Relaxed structures: RbLuO2

The amount of Hf in RbLuO2 was varied, by putting it in place of one Lu atom in cells of 28 and 16 atoms. In each cell the atoms and the lattice relaxed.

Hf substituting for Lu in RbLuO2 (R-3m), 14.3% Hf, relaxed in r2SCAN (VASP):
{"group": "R-3", "cell": {"a": 8.969, "c": 19.506}, "sites": [["Hf", "3b", 0, 0, 0.5], ["Lu", "18f", 0.0476, 0.2377, 0.1666], ["O", "6c", 0, 0, 0.2247], ["O", "18f", 0.0439, 0.2227, 0.4439], ["O", "18f", 0.0488, 0.2388, 0.8908], ["Rb", "3a", 0, 0, 0], ["Rb", "18f", 0.0461, 0.2382, 0.6668]]}

Hf substituting for Lu in RbLuO2 (R-3m), 14.3% Hf, relaxed in PBE (VASP):
{"group": "R-3", "cell": {"a": 9.057, "c": 19.674}, "sites": [["Hf", "3b", 0, 0, 0.5], ["Lu", "18f", 0.0474, 0.2376, 0.1667], ["O", "6c", 0, 0, 0.2246], ["O", "18f", 0.0439, 0.2226, 0.444], ["O", "18f", 0.0489, 0.2388, 0.8906], ["Rb", "3a", 0, 0, 0], ["Rb", "18f", 0.0463, 0.2381, 0.6666]]}

Hf substituting for Lu in RbLuO2 (R-3m), 25% Hf, relaxed in r2SCAN (VASP):
{"group": "R-3m", "cell": {"a": 6.749, "c": 19.488}, "sites": [["Hf", "3b", 0, 0, 0.5], ["Lu", "9d", 0, 0.5, 0.5], ["O", "6c", 0, 0, 0.2234], ["O", "18h", 0.018, 0.509, 0.2229], ["Rb", "3a", 0, 0, 0], ["Rb", "9e", 0, 0.5, 0]]}

Hf substituting for Lu in RbLuO2 (R-3m), 25% Hf, relaxed in PBE (VASP):
{"group": "R-3m", "cell": {"a": 6.832, "c": 19.772}, "sites": [["Hf", "3b", 0, 0, 0.5], ["Lu", "9d", 0, 0.5, 0.5], ["O", "6c", 0, 0, 0.2223], ["O", "18h", 0.019, 0.5095, 0.2222], ["Rb", "3a", 0, 0, 0], ["Rb", "9e", 0, 0.5, 0]]}
